Relaxed structures: ZrGaSe

One point defect at a time was put into ZrGaSe: Se-on-Ga antisite; Ga-on-Zr antisite; Ga interstitial. The perfect cell has 24 atoms. Its lattice was held, and the atoms relaxed.

ZrGaSe (P4/nmm), relaxed in r2SCAN:
{"group": "P4/nmm", "origin": 2, "cell": {"a": 3.684, "c": 8.575}, "sites": [["Ga", "2a", 0.25, 0.75, 0], ["Se", "2c", 0.25, 0.25, 0.6208], ["Zr", "2c", 0.25, 0.25, 0.2717]]}

ZrGaSe (P4/nmm), relaxed in PBEsol:
{"group": "P4/nmm", "origin": 2, "cell": {"a": 3.655, "c": 8.414}, "sites": [["Ga", "2a", 0.25, 0.75, 0], ["Se", "2c", 0.25, 0.25, 0.6199], ["Zr", "2c", 0.25, 0.25, 0.273]]}

A neutral Se-on-Ga antisite in ZrGaSe (P4/nmm), 24-atom cell, relaxed in r2SCAN:
{"group": "I-4m2", "cell": {"a": 7.367, "c": 17.15}, "sites": [["Ga", "2b", 0, 0, 0.5], ["Ga", "4f", 0, 0.5, 0.501], ["Ga", "8g", 0.2424, 0.2424, 0.5], ["Se", "2a", 0, 0, 0], ["Se", "8i", 0, 0.2494, 0.1883], ["Se", "8i", 0, 0.251, 0.69], ["Zr", "8i", 0, 0.2502, 0.3652], ["Zr", "8i", 0, 0.2518, 0.8665]]}

A neutral Se-on-Ga antisite in ZrGaSe (P4/nmm), 24-atom cell, relaxed in PBEsol:
{"group": "I-4m2", "cell": {"a": 7.311, "c": 16.829}, "sites": [["Ga", "2b", 0, 0, 0.5], ["Ga", "4f", 0, 0.5, 0.5009], ["Ga", "8g", 0.2426, 0.2426, 0.5], ["Se", "2a", 0, 0, 0], ["Se", "8i", 0, 0.2497, 0.1898], ["Se", "8i", 0, 0.2514, 0.6913], ["Zr", "8i", 0, 0.2499, 0.364], ["Zr", "8i", 0, 0.2503, 0.8655]]}

A neutral Ga-on-Zr antisite in ZrGaSe (P4/nmm), 24-atom cell, relaxed in r2SCAN:
{"group": "I4mm", "cell": {"a": 7.367, "c": 17.15}, "sites": [["Ga", "2a", 0, 0, 0.1048], ["Ga", "8d", 0, 0.247, 0.5061], ["Ga", "8d", 0, 0.2664, 0.9937], ["Se", "2a", 0, 0, 0.3166], ["Se", "2a", 0, 0, 0.8129], ["Se", "4b", 0, 0.5, 0.311], ["Se", "8c", 0.2497, 0.2497, 0.1917], ["Zr", "2a", 0, 0, 0.6406], ["Zr", "4b", 0, 0.5, 0.1394], ["Zr", "8c", 0.2494, 0.2494, 0.3646]]}

A neutral Ga-on-Zr antisite in ZrGaSe (P4/nmm), 24-atom cell, relaxed in PBEsol:
{"group": "I4mm", "cell": {"a": 7.311, "c": 16.829}, "sites": [["Ga", "2a", 0, 0, 0.1154], ["Ga", "8d", 0, 0.248, 0.5051], ["Ga", "8d", 0, 0.2621, 0.9946], ["Se", "2a", 0, 0, 0.3115], ["Se", "2a", 0, 0, 0.8119], ["Se", "4b", 0, 0.5, 0.31], ["Se", "8c", 0.2498, 0.2498, 0.692], ["Zr", "2a", 0, 0, 0.6403], ["Zr", "4b", 0, 0.5, 0.1397], ["Zr", "8c", 0.249, 0.249, 0.3637]]}

A neutral Ga interstitial in ZrGaSe (P4/nmm), 24-atom cell, relaxed in r2SCAN:
{"group": "I4mm", "cell": {"a": 7.367, "c": 17.15}, "sites": [["Ga", "2a", 0, 0, 0.3115], ["Ga", "8d", 0, 0.2423, 0.7528], ["Ga", "8d", 0, 0.2783, 0.2414], ["Se", "2a", 0, 0, 0.4537], ["Se", "2a", 0, 0, 0.9399], ["Se", "4b", 0, 0.5, 0.44], ["Se", "8c", 0.2495, 0.2495, 0.0614], ["Zr", "2a", 0, 0, 0.1165], ["Zr", "2a", 0, 0, 0.62], ["Zr", "4b", 0, 0.5, 0.1119], ["Zr", "8c", 0.2486, 0.2486, 0.8866]]}

A neutral Ga interstitial in ZrGaSe (P4/nmm), 24-atom cell, relaxed in PBEsol:
{"group": "I4mm", "cell": {"a": 7.311, "c": 16.829}, "sites": [["Ga", "2a", 0, 0, 0.3129], ["Ga", "8d", 0, 0.2428, 0.7531], ["Ga", "8d", 0, 0.2774, 0.2405], ["Se", "2a", 0, 0, 0.4566], ["Se", "2a", 0, 0, 0.9411], ["Se", "4b", 0, 0.5, 0.4407], ["Se", "8c", 0.2497, 0.2497, 0.0603], ["Zr", "2a", 0, 0, 0.1149], ["Zr", "2a", 0, 0, 0.62], ["Zr", "4b", 0, 0.5, 0.1106], ["Zr", "8c", 0.2496, 0.2496, 0.8875]]}
